Crystal record: SrDy2MnO5 (P4/mbm)

The starting structure is that of BaNd2CuO5 (P4/mbm), with Nd replaced by Dy, Cu replaced by Mn, and Ba replaced by Sr.

VASP relaxed the atoms and the lattice in PBE+U, with PBE PAW potentials (O, Mn_pv, Sr_sv, Dy_3), a 520 eV cutoff, Gaussian smearing of 0.05 eV, U = 3.9 eV on Mn d and 4×4×4 k-points along the computed cell's own vectors. r2SCAN was run once at that geometry, with no U, from the same starting spins. The spins are collinear and spin–orbit coupling is left out, so no moment has an orbital part. An atom's moment is the part within a sphere round it, so the atoms' moments needn't add up to the cell's. In a test, such moments on V to Ni lay typically 0.2 to 0.4 μB from measured ordered moments. In a test, a search of spin orders like the one below ended with antiparallel spins for three in four known antiferromagnets, and with parallel ones for seven in eight ferromagnets.

Computing times, on virtual CPUs of a shared server
Method | k-points | Work | Runs | Total CPU time
PBE+U (VASP) | 4×4×4 | 1 cell of 18 atoms, relaxed | 3 | 32 min
r2SCAN (VASP) | 4×4×4 | 1 cell of 18 atoms, fixed geometry | 1 | 24 min
A total includes any relaxation, mostly from another method's geometry, and further runs for band edges, spin states, other properties or references, whose cells and meshes can differ.

The 4f electrons of Dy are frozen in the core, as in Dy³⁺, so no computed moment includes theirs. By Hund's rules the free ion has 10 μB, from spin and orbit together, and a crystal's field can lower that. The PBE+U formation energy is against the pure elements, each relaxed by the same method but with no U on Mn. It includes the fitted corrections of Wang et al. (2021) that the Materials Project uses: −0.687 eV for each O and −1.668 eV for each Mn. In a test on known compounds, such values lay typically 0.05 eV per atom from measured enthalpies, and over 0.18 in one case of ten. It doesn't show whether the crystal is stable against other compounds.

The crystal is tetragonal, P4/mbm (No. 127), with a = 6.516 Å, c = 5.673 Å. These and the sites are of the conventional cell, and the computed one has 18 atoms.

Element | Site | Position | Spin moment in PBE+U, without the 4f electrons of Dy (μB) | Spin moment in r2SCAN, without the 4f electrons of Dy (μB)
O | 8k | 0.3598, 0.1402, 0.2468 | 0.00 | 0.02
O | 2b | 0, 0, 1/2 | 0.01 | 0.01
Mn | 2d | 0, 1/2, 0 | 2.94 | 2.85
Sr | 2a | 0, 0, 0 | −0.02 | −0.01
Dy | 4h | 0.1742, 0.3258, 1/2 | −0.01 | 0.00

Net spin moment of the 18-atom cell, without the 4f electrons of Dy: PBE+U gives 6.00 μB, r2SCAN gives 6.00 μB
Formation energy: PBE+U gives −3.209 eV/atom
Volume: PBE+U gives 13.38 Å³ per atom

In PBE+U the state given has parallel spins, and a gap at the computed k-points. Its spins started with sizes of 5 μB on Mn. The crystal was first relaxed from a start with parallel spins, and one other pattern of signs was then tried at that geometry. The first state is the one given. The other had antiparallel spins that cancel, and lay 8 meV per atom of Mn above it. So small a difference leaves the true order open. The relaxation kept the symmetry of the atoms and their starting spins. Any distortions of under 0.02 Å were then averaged out.